Relaxed structures: GaAl3O6

A uniaxial stress strained GaAl3O6 along [001]. Positive strain is tensile. Indices refer to the conventional cell of the ordered crystal (Cm). The atoms and the rest of the lattice relaxed, so that the only stress is the imposed one.

GaAl3O6 (Cm), -0.8% uniaxial strain along [001], relaxed in PBEsol (VASP):
{"group": "Cm", "cell": {"a": 12.002, "b": 2.96, "c": 5.636, "beta": 103.52}, "sites": [["Al", "2a", 0.0868, 0, 0.7917], ["Al", "2a", 0.3426, 0, 0.6856], ["Al", "2a", 0.4086, 0.5, 0.2037], ["Ga", "2a", 0.1575, 0.5, 0.3159], ["O", "2a", 0.0042, 0.5, 0.7425], ["O", "2a", 0.1626, 0, 0.0997], ["O", "2a", 0.1756, 0, 0.5755], ["O", "2a", 0.3301, 0.5, 0.4394], ["O", "2a", 0.341, 0.5, 0.8911], ["O", "2a", 0.491, 0, 0.2549]]}

GaAl3O6 (Cm), +0.8% uniaxial strain along [001], relaxed in PBEsol (VASP):
{"group": "Cm", "cell": {"a": 11.905, "b": 2.961, "c": 5.727, "beta": 104.06}, "sites": [["Al", "2a", 0.0892, 0, 0.794], ["Al", "2a", 0.3432, 0, 0.685], ["Al", "2a", 0.4058, 0.5, 0.2013], ["Ga", "2a", 0.1568, 0.5, 0.3166], ["O", "2a", 0.0058, 0.5, 0.744], ["O", "2a", 0.1636, 0, 0.1019], ["O", "2a", 0.1751, 0, 0.5744], ["O", "2a", 0.3306, 0.5, 0.4404], ["O", "2a", 0.3406, 0.5, 0.889], ["O", "2a", 0.4893, 0, 0.2534]]}

GaAl3O6 (Cm), +1.6% uniaxial strain along [001], relaxed in PBEsol (VASP):
{"group": "Cm", "cell": {"a": 11.853, "b": 2.961, "c": 5.772, "beta": 104.34}, "sites": [["Al", "2a", 0.0957, 0, 0.7999], ["Al", "2a", 0.1565, 0.5, 0.3152], ["Al", "2a", 0.4094, 0.5, 0.2048], ["Ga", "2a", 0.3436, 0, 0.6831], ["O", "2a", 0.0117, 0.5, 0.7475], ["O", "2a", 0.1598, 0, 0.112], ["O", "2a", 0.1691, 0, 0.5589], ["O", "2a", 0.3253, 0.5, 0.4265], ["O", "2a", 0.3357, 0.5, 0.897], ["O", "2a", 0.4933, 0, 0.255]]}

GaAl3O6 (Cm), +1.6% uniaxial strain along [001], other dimensions held, relaxed in PBEsol (VASP):
{"group": "Cm", "cell": {"a": 11.965, "b": 2.961, "c": 5.772, "beta": 104.0}, "sites": [["Al", "2a", 0.0944, 0, 0.7992], ["Al", "2a", 0.1564, 0.5, 0.3153], ["Al", "2a", 0.4105, 0.5, 0.2055], ["Ga", "2a", 0.3435, 0, 0.6829], ["O", "2a", 0.0109, 0.5, 0.7463], ["O", "2a", 0.1585, 0, 0.111], ["O", "2a", 0.1697, 0, 0.5605], ["O", "2a", 0.3247, 0.5, 0.4248], ["O", "2a", 0.3375, 0.5, 0.8979], ["O", "2a", 0.4939, 0, 0.2566]]}
